Tetragonal AgPbAs from first principles

AgPbAs was built from LiPbN (P42/mmc; itself made from LiSrN by substitution) by replacing N by As, then replacing Li by Ag.

Method
We optimised the atoms and lattice with plane-wave PBEsol, keeping the symmetry. For comparison we relaxed it with the machine-learned potential SevenNet-0 and r2SCAN.

Computing times, on virtual CPUs of a shared Intel Xeon (Granite Rapids) server
Method | k-points | One run
PBEsol | 8×8×5 | 57 s on 1 CPU
r2SCAN | 8×8×5 | 2.3 min on 1 CPU
SevenNet-0 | n/a | under 1 s on 1 CPU
One run is the wall time to compute the 6-atom cell from scratch, at fixed geometry with those k-points, plus any analysis of its bands, orbitals and charges, which differs between methods.

A machine-learned potential finds that this structure, once disturbed, distorts and gains at least 81 meV per atom. The density of states is a broadened average over interpolated bands, and can be 20% or more from the value at the Fermi level itself.

Properties
Formation energy (eV/atom): PBEsol gives 0.224, SevenNet-0 gives 0.169
Volume per atom (Å³): PBEsol gives 27.37, SevenNet-0 gives 29.96, r2SCAN gives 28.49
Bulk modulus (GPa): PBEsol gives 46
Density of states at E_F (states/eV per atom): PBEsol gives 0.25, r2SCAN gives 0.21
Shear modulus (GPa): PBEsol gives 9
Highest phonon at Γ (cm⁻¹): PBEsol gives 283, SevenNet-0 gives 258

It has no band gap in PBEsol.

Stability
At 0 K, PBEsol finds it unstable, with imaginary vibration at the zone centre (down to 67i cm⁻¹). In PBEsol it is unstable against its elements.

Structure
The crystal is tetragonal (P42/mmc). Its primitive cell in extended XYZ format, in Å:
6
Lattice="4.877 0 0 0 4.877 0 0 0 6.9054" pbc="T T T"
Ag 2.438 2.438 3.453
Ag 2.438 2.438 0
As 0 2.438 0
As 2.438 0 3.453
Pb 0 0 5.179
Pb 0 0 1.726